Relaxed structures: CaLaCu2Pb2

In CaLaCu2Pb2, every Cu atom was replaced by Ni, Pd, Ag or Au. Each began in the structure of CaLaCu2Pb2, and the atoms and the lattice relaxed within its symmetry.

CaLaCu2Pb2 (P-3m1), unstable to distortion according to a learned potential, relaxed in r2SCAN (our DFT code):
{"group": "P-3m1", "cell": {"a": 4.643, "c": 7.9}, "sites": [["Ca", "1a", 0, 0, 0], ["Cu", "2d", "1/3", "2/3", 0.2279], ["La", "1b", 0, 0, 0.5], ["Pb", "2d", "1/3", "2/3", 0.7558]]}

CaLaCu2Pb2 (P-3m1), unstable to distortion according to a learned potential, relaxed in PBEsol (our DFT code):
{"group": "P-3m1", "cell": {"a": 4.631, "c": 7.616}, "sites": [["Ca", "1a", 0, 0, 0], ["Cu", "2d", "1/3", "2/3", 0.2278], ["La", "1b", 0, 0, 0.5], ["Pb", "2d", "1/3", "2/3", 0.7557]]}

CaLaCu2Pb2 (P-3m1), unstable to distortion according to a learned potential, relaxed in vdW-DF3-opt1 (Quantum ESPRESSO):
{"group": "P-3m1", "cell": {"a": 4.634, "c": 7.607}, "sites": [["Ca", "1a", 0, 0, 0], ["Cu", "2d", "1/3", "2/3", 0.2238], ["La", "1b", 0, 0, 0.5], ["Pb", "2d", "1/3", "2/3", 0.7574]]}

CaLaCu2Pb2 (P-3m1), unstable to distortion according to a learned potential, relaxed in HSE06 (our DFT code):
{"group": "P-3m1", "cell": {"a": 4.69, "c": 7.828}, "sites": [["Ca", "1a", 0, 0, 0], ["Cu", "2d", "1/3", "2/3", 0.2309], ["La", "1b", 0, 0, 0.5], ["Pb", "2d", "1/3", "2/3", 0.7503]]}

CaLaCu2Pb2 (P-3m1), unstable to distortion according to a learned potential, relaxed in HISS (our DFT code):
{"group": "P-3m1", "cell": {"a": 4.681, "c": 7.86}, "sites": [["Ca", "1a", 0, 0, 0], ["Cu", "2d", "1/3", "2/3", 0.2321], ["La", "1b", 0, 0, 0.5], ["Pb", "2d", "1/3", "2/3", 0.7498]]}

CaLaCu2Pb2 (P-3m1), unstable to distortion according to a learned potential, relaxed in LDA (CP2K):
{"group": "P-3m1", "cell": {"a": 4.561, "c": 7.583}, "sites": [["Ca", "1a", 0, 0, 0], ["Cu", "2d", "1/3", "2/3", 0.2208], ["La", "1b", 0, 0, 0.5], ["Pb", "2d", "1/3", "2/3", 0.76]]}

CaLaNi2Pb2 (P-3m1), unstable to distortion according to a learned potential, relaxed in PBEsol (our DFT code):
{"group": "P-3m1", "cell": {"a": 4.619, "c": 7.19}, "sites": [["Ca", "1a", 0, 0, 0], ["La", "1b", 0, 0, 0.5], ["Ni", "2d", "1/3", "2/3", 0.2345], ["Pb", "2d", "1/3", "2/3", 0.7709]]}

CaLaNi2Pb2 (P-3m1), unstable to distortion according to a learned potential, relaxed in HSE06 (our DFT code):
{"group": "P-3m1", "cell": {"a": 4.661, "c": 7.291}, "sites": [["Ca", "1a", 0, 0, 0], ["La", "1b", 0, 0, 0.5], ["Ni", "2d", "1/3", "2/3", 0.2251], ["Pb", "2d", "1/3", "2/3", 0.7731]]}

CaLaNi2Pb2 (P-3m1), unstable to distortion according to a learned potential, relaxed in HISS (our DFT code):
{"group": "P-3m1", "cell": {"a": 4.649, "c": 7.283}, "sites": [["Ca", "1a", 0, 0, 0], ["La", "1b", 0, 0, 0.5], ["Ni", "2d", "1/3", "2/3", 0.2205], ["Pb", "2d", "1/3", "2/3", 0.7753]]}

CaLaPd2Pb2 (P-3m1), unstable to distortion according to a learned potential, relaxed in PBEsol (our DFT code):
{"group": "P-3m1", "cell": {"a": 4.821, "c": 6.975}, "sites": [["Ca", "1a", 0, 0, 0], ["La", "1b", 0, 0, 0.5], ["Pb", "2d", "1/3", "2/3", 0.7654], ["Pd", "2d", "1/3", "2/3", 0.2373]]}

CaLaPd2Pb2 (P-3m1), unstable to distortion according to a learned potential, relaxed in HSE06 (our DFT code):
{"group": "P-3m1", "cell": {"a": 4.852, "c": 7.173}, "sites": [["Ca", "1a", 0, 0, 0], ["La", "1b", 0, 0, 0.5], ["Pb", "2d", "1/3", "2/3", 0.7639], ["Pd", "2d", "1/3", "2/3", 0.2348]]}

CaLaPd2Pb2 (P-3m1), unstable to distortion according to a learned potential, relaxed in HISS (our DFT code):
{"group": "P-3m1", "cell": {"a": 4.845, "c": 7.184}, "sites": [["Ca", "1a", 0, 0, 0], ["La", "1b", 0, 0, 0.5], ["Pb", "2d", "1/3", "2/3", 0.7644], ["Pd", "2d", "1/3", "2/3", 0.2321]]}

CaLaAg2Pb2 (P-3m1), unstable to distortion according to a learned potential, relaxed in PBEsol (our DFT code):
{"group": "P-3m1", "cell": {"a": 4.856, "c": 7.501}, "sites": [["Ag", "2d", "1/3", "2/3", 0.215], ["Ca", "1a", 0, 0, 0], ["La", "1b", 0, 0, 0.5], ["Pb", "2d", "1/3", "2/3", 0.7426]]}

CaLaAg2Pb2 (P-3m1), unstable to distortion according to a learned potential, relaxed in HSE06 (our DFT code):
{"group": "P-3m1", "cell": {"a": 4.9, "c": 7.748}, "sites": [["Ag", "2d", "1/3", "2/3", 0.2152], ["Ca", "1a", 0, 0, 0], ["La", "1b", 0, 0, 0.5], ["Pb", "2d", "1/3", "2/3", 0.74]]}

CaLaAg2Pb2 (P-3m1), unstable to distortion according to a learned potential, relaxed in HISS (our DFT code):
{"group": "P-3m1", "cell": {"a": 4.892, "c": 7.773}, "sites": [["Ag", "2d", "1/3", "2/3", 0.216], ["Ca", "1a", 0, 0, 0], ["La", "1b", 0, 0, 0.5], ["Pb", "2d", "1/3", "2/3", 0.7404]]}

CaLaAg2Pb2 (P-3m1), unstable to distortion according to a learned potential, relaxed in LDA (CP2K):
{"group": "P-3m1", "cell": {"a": 4.785, "c": 7.454}, "sites": [["Ag", "2d", "1/3", "2/3", 0.2097], ["Ca", "1a", 0, 0, 0], ["La", "1b", 0, 0, 0.5], ["Pb", "2d", "1/3", "2/3", 0.7477]]}

CaLaAu2Pb2 (P-3m1), unstable to distortion according to a learned potential, relaxed in PBEsol (our DFT code):
{"group": "P-3m1", "cell": {"a": 4.835, "c": 7.459}, "sites": [["Au", "2d", "1/3", "2/3", 0.2173], ["Ca", "1a", 0, 0, 0], ["La", "1b", 0, 0, 0.5], ["Pb", "2d", "1/3", "2/3", 0.7467]]}

CaLaAu2Pb2 (P-3m1), unstable to distortion according to a learned potential, relaxed in vdW-DF3-opt1 (Quantum ESPRESSO):
{"group": "P-3m1", "cell": {"a": 4.851, "c": 7.468}, "sites": [["Au", "2d", "1/3", "2/3", 0.2132], ["Ca", "1a", 0, 0, 0], ["La", "1b", 0, 0, 0.5], ["Pb", "2d", "1/3", "2/3", 0.7459]]}

CaLaAu2Pb2 (P-3m1), unstable to distortion according to a learned potential, relaxed in HSE06 (our DFT code):
{"group": "P-3m1", "cell": {"a": 4.852, "c": 7.732}, "sites": [["Au", "2d", "1/3", "2/3", 0.2195], ["Ca", "1a", 0, 0, 0], ["La", "1b", 0, 0, 0.5], ["Pb", "2d", "1/3", "2/3", 0.743]]}

CaLaAu2Pb2 (P-3m1), unstable to distortion according to a learned potential, relaxed in HISS (our DFT code):
{"group": "P-3m1", "cell": {"a": 4.837, "c": 7.765}, "sites": [["Au", "2d", "1/3", "2/3", 0.2211], ["Ca", "1a", 0, 0, 0], ["La", "1b", 0, 0, 0.5], ["Pb", "2d", "1/3", "2/3", 0.7434]]}

CaLaAg2Pb2 (P-3m1), held on the lattice of CaLaCu2Pb2, relaxed in r2SCAN (our DFT code):
{"group": "P-3m1", "cell": {"a": 4.643, "c": 7.9}, "sites": [["Ag", "2d", "1/3", "2/3", 0.1967], ["Ca", "1a", 0, 0, 0], ["La", "1b", 0, 0, 0.5], ["Pb", "2d", "1/3", "2/3", 0.7425]]}

CaLaAg2Pb2 (P-3m1), held on the lattice of CaLaCu2Pb2, relaxed in PBEsol (our DFT code):
{"group": "P-3m1", "cell": {"a": 4.631, "c": 7.616}, "sites": [["Ag", "2d", "1/3", "2/3", 0.1992], ["Ca", "1a", 0, 0, 0], ["La", "1b", 0, 0, 0.5], ["Pb", "2d", "1/3", "2/3", 0.743]]}

CaLaAg2Pb2 (P-3m1), held on the lattice of CaLaCu2Pb2, relaxed in HSE06 (our DFT code):
{"group": "P-3m1", "cell": {"a": 4.69, "c": 7.827}, "sites": [["Ag", "2d", "1/3", "2/3", 0.2041], ["Ca", "1a", 0, 0, 0], ["La", "1b", 0, 0, 0.5], ["Pb", "2d", "1/3", "2/3", 0.7414]]}

CaLaAg2Pb2 (P-3m1), held on the lattice of CaLaCu2Pb2, relaxed in HISS (our DFT code):
{"group": "P-3m1", "cell": {"a": 4.681, "c": 7.86}, "sites": [["Ag", "2d", "1/3", "2/3", 0.2044], ["Ca", "1a", 0, 0, 0], ["La", "1b", 0, 0, 0.5], ["Pb", "2d", "1/3", "2/3", 0.7418]]}
